Relaxed structures: Ba2PtFeZn6

Hydrostatic pressure was applied to Ba2PtFeZn6. The atoms and the lattice relaxed at each pressure.

Ba2PtFeZn6 (Fm-3m), at 2 GPa, relaxed in r2SCAN (VASP):
{"group": "Fm-3m", "cell": {"a": 9.531}, "sites": [["Ba", "8c", 0.25, 0.25, 0.25], ["Fe", "4a", 0, 0, 0], ["Pt", "4b", 0, 0, 0.5], ["Zn", "24e", 0, 0, 0.2403]]}

Ba2PtFeZn6 (Fm-3m), at 2 GPa, relaxed in PBEsol (VASP):
{"group": "Fm-3m", "cell": {"a": 9.464}, "sites": [["Ba", "8c", 0.25, 0.25, 0.25], ["Fe", "4a", 0, 0, 0], ["Pt", "4b", 0, 0, 0.5], ["Zn", "24e", 0, 0, 0.2407]]}

Ba2PtFeZn6 (Fm-3m), at 4 GPa, relaxed in r2SCAN (VASP):
{"group": "Fm-3m", "cell": {"a": 9.451}, "sites": [["Ba", "8c", 0.25, 0.25, 0.25], ["Fe", "4a", 0, 0, 0], ["Pt", "4b", 0, 0, 0.5], ["Zn", "24e", 0, 0, 0.2403]]}

Ba2PtFeZn6 (Fm-3m), at 4 GPa, relaxed in PBEsol (VASP):
{"group": "Fm-3m", "cell": {"a": 9.388}, "sites": [["Ba", "8c", 0.25, 0.25, 0.25], ["Fe", "4a", 0, 0, 0], ["Pt", "4b", 0, 0, 0.5], ["Zn", "24e", 0, 0, 0.2406]]}

Ba2PtFeZn6 (Fm-3m), at 8 GPa, relaxed in r2SCAN (VASP):
{"group": "Fm-3m", "cell": {"a": 9.317}, "sites": [["Ba", "8c", 0.25, 0.25, 0.25], ["Fe", "4a", 0, 0, 0], ["Pt", "4b", 0, 0, 0.5], ["Zn", "24e", 0, 0, 0.2402]]}

Ba2PtFeZn6 (Fm-3m), at 8 GPa, relaxed in PBEsol (VASP):
{"group": "Fm-3m", "cell": {"a": 9.257}, "sites": [["Ba", "8c", 0.25, 0.25, 0.25], ["Fe", "4a", 0, 0, 0], ["Pt", "4b", 0, 0, 0.5], ["Zn", "24e", 0, 0, 0.2405]]}
